Computed properties of Mo2ZrSnS8 (P2/m)

This crystal was derived from Hf2ZrSnS8 (P2; itself made from SnS2 by substitution) by rearranging the Zr and Hf atoms into a pattern of space group P2/m, then replacing Hf by Mo.

Method
The geometry is from r2SCAN+rVV10 (VASP, 450 eV cutoff) under symmetry constraints. Values from rev-vdW-DF2 (VASP) follow a separate relaxation.

Computing times, on virtual CPUs of a shared Intel Xeon server
Method | k-points | One run
r2SCAN+rVV10 (VASP) | 5×4×5 | 3.8 min on 12 CPUs
rev-vdW-DF2 (VASP) | 5×4×5 | 2.1 min on 8 CPUs
MS1 (VASP) | 5×4×5 | 4.7 min on 4 CPUs
HSE06 (VASP) | 3×2×3 | 7.3 min on 16 CPUs
One run is the wall time to compute the 12-atom cell from scratch, at fixed geometry with those k-points, plus any analysis of its bands, orbitals and charges, which differs between methods.

The formation energy's elemental references include the S8 molecule. The density of states is a broadened average over interpolated bands, and can be 20% or more from the value at the Fermi level itself.

Properties
Property | r2SCAN+rVV10 | rev-vdW-DF2
Formation energy (eV/atom) | −0.924 | −0.874
Volume per atom (Å³) | 20.56 | 20.17
Density of states within 0.4 eV of E_F (states/eV per atom) | 0.42 | 0.48

It has no band gap in r2SCAN+rVV10, and the states at the Fermi level are mainly Mo d and S p.

Structure
The crystal is monoclinic (P2/m). Its primitive cell in extended XYZ format, in Å:
12
Lattice="-5.828 0 -0.0878 0 -6.9839 0 0.0848 0 6.0629" pbc="T T T"
S -4.33 -1.715 1.05
S -1.554 0 2.046
S -4.189 0 3.929
S -1.413 -5.269 4.925
S -4.33 -5.269 1.05
S -1.272 -3.492 2.117
S -4.471 -3.492 3.858
S -1.413 -1.715 4.925
Mo 0.042 -5.544 3.031
Mo 0.042 -1.44 3.031
Sn 0 -3.492 0
Zr 0 0 0